Crystal record: In2Al3PSb4 (R3m)

In2Al3PSb4 was derived from In2Ga3PSb4 (R3m; itself made from GaSb by substitution) by replacing Ga by Al.

How was it computed?
Structure relaxed by PBE in the program VASP. Relaxed separately: the machine-learned potential PET-OMat-S and rSCAN (VASP).

Computing times, on virtual CPUs of a shared server
Method | k-points | One run
PBE (VASP) | 7×7×7 | 4.2 min on 2 CPUs
rSCAN (VASP) | 7×7×7 | 4.1 min on 16 CPUs
PET-OMat-S | n/a | under 1 s on 1 CPU
One run is the wall time to compute the 10-atom cell from scratch, at fixed geometry with those k-points, plus any analysis of its bands, orbitals and charges, which differs between methods.

The density of states is a broadened average over interpolated bands, and can be 20% or more from the value at the Fermi level itself. The orbitals' densities at the program's own Fermi level add up to more than the PBE density of states. Two such values in three are over 10% too low, and some by half. The formation energy's elemental references include orthorhombic P.

Where are the atoms?
The crystal is trigonal (R3m). Its primitive cell in extended XYZ format, in Å:
10
Lattice="0 2.2072 -3.823 0 -4.4145 0 -18.0975 0 2.5487" pbc="T T T"
P -8.152 0 0
Al -0.008 0 0
Al -7.551 -2.207 -1.274
Al -10.541 0 0
In -3.747 0 -2.549
In -14.288 -2.207 1.274
Sb -0.894 0 -2.549
Sb -4.865 -2.207 -1.274
Sb -11.445 -2.207 1.274
Sb -15.422 -2.207 -1.274

What is known of its stability?
At 0 K, PET-OMat-S finds no imaginary vibration in a supercell of 40 atoms.

What does the calculation predict?
Property | Method and value
Formation energy (eV/atom) | PBE gives −0.147, PET-OMat-S gives −0.137
Volume per atom (Å³) | PBE gives 30.54, PET-OMat-S gives 30.56, rSCAN gives 29.74
Bulk modulus (GPa) | PET-OMat-S gives 46
Density of states at E_F (states/eV per atom) | PBE gives 0.04, rSCAN gives 0.02

It has no band gap in PBE, and the states at the Fermi level are mainly Sb p.